Computed properties of NiSn2 (Pnma)

The starting structure is a calculated one from the Open Quantum Materials Database.

Method
The geometry is from r2SCAN (our DFT code, 500 eV cutoff) under symmetry constraints. Single-point runs followed with the hybrid HSE06 (our DFT code). Values from PBEsol (our DFT code) and the machine-learned potential PET-OMat-S follow a separate relaxation.

Computing times, on virtual CPUs of a shared AMD EPYC server
Method | k-points | One run
r2SCAN (our DFT code) | 6×8×3 | 1.7 min on 1 CPU
r2SCAN (VASP) | 6×8×3 | not given
PBEsol (our DFT code) | 6×8×3 | 63 s on 1 CPU
TM (VASP) | 6×8×3 | not given
r2SCAN+rVV10 (our DFT code) | 6×8×3 | 60 s on 1 CPU
HSE06 (our DFT code) | 6×8×3 | 63 s on 8 CPUs
HISS (our DFT code) | 6×8×3 | 61 s on 8 CPUs
PET-OMat-S | n/a | under 1 s on 1 CPU
One run is the wall time to compute the 12-atom cell from scratch, at fixed geometry with those k-points, plus any analysis of its bands, orbitals and charges, which differs between methods.

The properties listed below are for a state with no moment on Ni. HSE06 tends to make a metal's bands too wide and its moments too large, so a GGA is often nearer to measurement. The density of states is a broadened average over interpolated bands, and can be 20% or more from the value at the Fermi level itself.

Structure
The crystal is orthorhombic, Pnma (No. 62), with a = 5.059 Å, b = 4.069 Å, c = 11.697 Å. Its sites are Ni 4c (0.138, 1/4, 0.9681); Sn 4c (0.133, 1/4, 0.5881), 4c (0.390, 1/4, 0.3251).

Properties
Property | r2SCAN | HSE06 | PBEsol | PET-OMat-S
Formation energy (eV/atom) | −0.052 | n/a | −0.199 | −0.142
Volume per atom (Å³) | 20.06 | n/a | 19.59 | 20.62
Bulk modulus (GPa) | n/a | n/a | 78 | 64
Density of states within 0.4 eV of E_F (states/eV per atom) | 0.47 | 0.40 | 0.49 | n/a
Shear modulus (GPa) | n/a | n/a | 27 | 17
Debye temperature from elasticity (K) | n/a | n/a | 223 | 182
Highest phonon at Γ (cm⁻¹) | n/a | n/a | 227 | 216

It has no band gap in r2SCAN, and the states at the Fermi level are mainly Sn p and Ni d. It has none in HSE06 or HISS either.

Stability
At 0 K, PBEsol finds no imaginary vibration at the zone centre.